Magnetic moments of Ca7Ni4Ge13 (P4/m)

The starting structure is that of Ca7Ni4Sn13 (P4/m), with Sn replaced by Ge.

VASP relaxed the atoms and the lattice in PBE, with PBE PAW potentials (Ca_pv, Ni_pv, Ge_d), a 520 eV cutoff, Gaussian smearing of 0.1 eV and 3×3×6 k-points along the computed cell's own vectors. The spins are collinear and spin–orbit coupling is left out, so no moment has an orbital part. An atom's moment is the part within a sphere round it, so the atoms' moments needn't add up to the cell's.

Computing times, on virtual CPUs of a shared server
Method | k-points | Work | Runs | Total CPU time
PBE (VASP) | 3×3×6 | 1 cell of 24 atoms, relaxed | 4 | 5.9 h
A total includes any relaxation, mostly from another method's geometry, and further runs for band edges, spin states, other properties or references, whose cells and meshes can differ.

The PBE formation energy is against the pure elements, each relaxed by the same method, and has no fitted corrections. In a test on known compounds, such values lay typically 0.05 eV per atom from measured enthalpies, and over 0.18 in one case of ten. It doesn't show whether the crystal is stable against other compounds.

The crystal is tetragonal, P4/m (No. 83), with a = 10.387 Å, c = 4.343 Å. These and the sites are of the conventional cell, and the computed one has 24 atoms.

Element | Site | Position | Spin moment in PBE (μB)
Ca | 4j | 0.1669, 0.1662, 0 | 0.00
Ca | 1d | 1/2, 1/2, 1/2 | 0.00
Ca | 2e | 0, 1/2, 0 | 0.00
Ni | 4k | 0.2211, 0.3850, 1/2 | 0.00
Ge | 4k | 0.0100, 0.2859, 1/2 | 0.00
Ge | 4k | 0.3838, 0.2148, 1/2 | 0.00
Ge | 4j | 0.3101, 0.4307, 0 | 0.00
Ge | 1b | 0, 0, 1/2 | 0.00

Property | Method and value
Net spin moment of the 24-atom cell | PBE gives 0.00 μB
Formation energy | PBE gives −0.512 eV/atom
Volume | PBE gives 19.52 Å³ per atom

In PBE the state given has no atom with a moment of 0.1 μB or more, and no gap or one of under 0.1 eV. Its spins started with sizes of 1.5 μB on Ni. The crystal was first relaxed from a start with parallel spins, and two other patterns of signs were then tried at that geometry. Both ended with much the same moments as the first. An order that wasn't tried may lie lower. The relaxation kept the symmetry of the atoms and their starting spins. Any distortions of under 0.02 Å were then averaged out.